Relaxed structures: SrYAu2Zn2

In SrYAu2Zn2, a fraction x of the Y atoms was replaced by Sc. Every composition used one cell of 12 atoms with 2 of these sites, and the atoms and the lattice relaxed.

SrYAu2Zn2 (C2/m), relaxed in PBEsol (our DFT code):
{"group": "C2/m", "cell": {"a": 7.806, "b": 4.522, "c": 7.549, "beta": 90.03}, "sites": [["Au", "4i", 0.1671, 0.5, 0.2906], ["Sr", "2a", 0, 0, 0], ["Y", "2c", 0, 0, 0.5], ["Zn", "4i", 0.167, 0.5, 0.7119]]}

Sr2YScAu4Zn4 (C2/m), relaxed in SOGGA11 (VASP):
{"group": "C2/m", "cell": {"a": 17.567, "b": 4.579, "c": 7.932, "beta": 116.64}, "sites": [["Au", "4i", 0.0944, 0.5, 0.2589], ["Au", "4i", 0.0973, 0, 0.767], ["Sc", "2a", 0, 0, 0], ["Sr", "4i", 0.2486, 0, 0.2468], ["Y", "2d", 0, 0.5, 0.5], ["Zn", "4i", 0.0962, 0.5, 0.9323], ["Zn", "4i", 0.1016, 0, 0.4305]]}

Sr2YScAu4Zn4 (C2/m), relaxed in r2SCAN (our DFT code):
{"group": "C2/m", "cell": {"a": 16.974, "b": 4.513, "c": 7.835, "beta": 117.33}, "sites": [["Au", "4i", 0.0996, 0.5, 0.2638], ["Au", "4i", 0.1021, 0, 0.772], ["Sc", "2a", 0, 0, 0], ["Sr", "4i", 0.2484, 0, 0.2466], ["Y", "2d", 0, 0.5, 0.5], ["Zn", "4i", 0.0985, 0.5, 0.9352], ["Zn", "4i", 0.1044, 0, 0.4336]]}

Sr2YScAu4Zn4 (C2/m), relaxed in HSE06 (our DFT code):
{"group": "C2/m", "cell": {"a": 17.049, "b": 4.551, "c": 7.924, "beta": 117.56}, "sites": [["Au", "4i", 0.0988, 0.5, 0.2625], ["Au", "4i", 0.1011, 0, 0.771], ["Sc", "2a", 0, 0, 0], ["Sr", "4i", 0.2483, 0, 0.2464], ["Y", "2d", 0, 0.5, 0.5], ["Zn", "4i", 0.0984, 0.5, 0.935], ["Zn", "4i", 0.1039, 0, 0.433]]}

SrScAu2Zn2 (C2/m), relaxed in PBEsol (our DFT code):
{"group": "C2/m", "cell": {"a": 7.767, "b": 4.462, "c": 7.249, "beta": 90.08}, "sites": [["Au", "4i", 0.1661, 0.5, 0.6948], ["Sc", "2c", 0, 0, 0.5], ["Sr", "2a", 0, 0, 0], ["Zn", "4i", 0.1669, 0.5, 0.3054]]}

SrScAu2Zn2 (C2/m), relaxed in r2SCAN (our DFT code):
{"group": "C2/m", "cell": {"a": 7.793, "b": 4.485, "c": 7.386, "beta": 90.09}, "sites": [["Au", "4i", 0.1663, 0.5, 0.6947], ["Sc", "2c", 0, 0, 0.5], ["Sr", "2a", 0, 0, 0], ["Zn", "4i", 0.1671, 0.5, 0.3056]]}

SrScAu2Zn2 (C2/m), relaxed in HSE06 (our DFT code):
{"group": "C2/m", "cell": {"a": 7.877, "b": 4.521, "c": 7.413, "beta": 90.21}, "sites": [["Au", "4i", 0.1658, 0.5, 0.6931], ["Sc", "2c", 0, 0, 0.5], ["Sr", "2a", 0, 0, 0], ["Zn", "4i", 0.1673, 0.5, 0.3053]]}
